Trigonal RhCo2NiAl4 from first principles

The starting structure is a calculated one from the Alexandria database (agm004800671).

Structure relaxed by r2SCAN in our DFT code. Also run on that structure: PBEsol+SOC (VASP). Relaxed separately: PBEsol (our DFT code) and the machine-learned potential MACE-MPA-0.

Computing times, on virtual CPUs of a shared AMD EPYC server
Method | k-points | One run
r2SCAN (our DFT code) | 11×11×11 | 89 s on 2 CPUs
r2SCAN (VASP) | 11×11×11 | not given
PBEsol (our DFT code) | 11×11×11 | 45 s on 2 CPUs
PBEsol+SOC (VASP) | 11×11×11 | not given
r2SCAN (our DFT code, second run) | 11×11×11 | 1.8 min on 4 CPUs
HSE03 (our DFT code) | 10×10×10 | 62 s on 16 CPUs
HSE06 (our DFT code) | 10×10×10 | 1.7 min on 16 CPUs
MACE-MPA-0 | n/a | under 1 s on 1 CPU
PBEsol+DMFT (w2dynamics) | 10×10×10 | not given
One run is the wall time to compute the 8-atom cell from scratch, at fixed geometry with those k-points, plus any analysis of its bands, orbitals and charges, which differs between methods. DMFT's k-points and times are for primitive cells, which can have fewer atoms, and one run covers its bands and all the iterations of its loop.

r2SCAN tends to overstate a metal's moments. The density of states is a broadened average over interpolated bands, and can be 20% or more from the value at the Fermi level itself. Bulk RhCo2NiAl4 was computed with parallel spins. At its relaxed geometry under PBEsol, the lower of two antiparallel starts ends within 15 meV per magnetic atom, so the true order is left open. That test may not hold for r2SCAN, which finds much larger moments.

Property | Method and value
Formation energy (eV/atom) | r2SCAN gives −0.724, PBEsol gives −0.712, MACE-MPA-0 gives −0.717
Bulk modulus (GPa) | PBEsol gives 188, MACE-MPA-0 gives 185
Density of states within 0.4 eV of E_F (states/eV per atom) | r2SCAN gives 0.28, PBEsol gives 0.50, PBEsol+SOC gives 0.51
Shear modulus (GPa) | PBEsol gives 85, MACE-MPA-0 gives 89

At 0 K, PBEsol finds no imaginary vibration at the zone centre.

The crystal is trigonal (R-3m). Its primitive cell in POSCAR format:
RhCo2NiAl4
1.0
-2.0438 3.5399 0
2.0438 3.5399 0
2.0438 -1.18 -6.6902
Al Co Ni Rh
4 2 1 1
Direct
0.7534 0.1233 0.6302
0.2466 0.8767 0.3698
0.2531 0.3735 0.8796
0.7469 0.6265 0.1204
0.4984 0.2508 0.2477
0.5016 0.7492 0.7523
0 0 0
0 0.5 0.5